Trigonal Pb2CdHgS3Se from first principles

This crystal was derived from Pb2Zn2S3Se (R3m; itself made from Pb4S3Se by substitution) by replacing Zn by Cd, then making a 1 + 1 superlattice of Cd and Hg (0001) planes.

Method
The geometry is from HSE06 (VASP, 450 eV cutoff) under symmetry constraints. Values from r2SCAN (VASP) and the machine-learned potential MACE-MPA-0 follow a separate relaxation.

Computing times, on virtual CPUs of a shared Intel Xeon server
Method | k-points | One run
HSE06 (VASP) | 3×3×3 | 4.7 min on 8 CPUs
r2SCAN (VASP) | 7×7×7 | 5.6 min on 4 CPUs
MS1 (VASP) | 7×7×7 | 4.5 min on 2 CPUs
r2SCAN+rVV10 (VASP) | 7×7×7 | 14 min on 1 CPU
MN12-SX (VASP) | 4×4×4 | 13 min on 16 CPUs
MACE-MPA-0 | n/a | under 1 s on 1 CPU
One run is the wall time to compute the 8-atom cell from scratch, at fixed geometry with those k-points, plus any analysis of its bands, orbitals and charges, which differs between methods. Semilocal runs correct the energies, forces and stresses of HSE06 (VASP) for a coarse k-mesh, and a single run's time leaves them out.

A machine-learned potential finds that this structure, once disturbed, distorts and gains at least 43 meV per atom. Spin-orbit coupling is left out of the properties listed below, though the crystal holds Hg and Pb. The formation energy's elemental references include the S8 molecule. The HSE06 k-mesh is coarse, which can put its gap about 0.1 eV off.

Properties
Band gap (eV): HSE06 gives 0.92, r2SCAN gives 0.60
Formation energy (eV/atom): HSE06 gives −0.419, r2SCAN gives −0.505, MACE-MPA-0 gives −0.378
Volume per atom (Å³): HSE06 gives 24.08, r2SCAN gives 24.21, MACE-MPA-0 gives 24.65
Harmonic-mean electron mass (m_e): r2SCAN gives 0.221

In HSE06 the gap is indirect. LDA in the program Quantum ESPRESSO disagrees on the band gap, giving 0.22 eV. All-electron LDA in the program FLEUR disagrees on the band gap, giving 0.24 eV.

Stability
At 0 K, MACE-MPA-0 finds it unstable, with imaginary vibration at the zone centre (down to 37i cm⁻¹).

Structure
The crystal is trigonal, R3m (No. 160, hexagonal axes), with a = 4.096 Å, c = 39.785 Å. Its sites are S 3a (0, 0, 0.2444), 3a (0, 0, 0.5027), 3a (0, 0, 0.7466); Hg 3a (0, 0, 0.8752); Cd 3a (0, 0, 0.3780); Se 3a (0, 0, 0.0036); Pb 3a (0, 0, 0.1263), 3a (0, 0, 0.6231).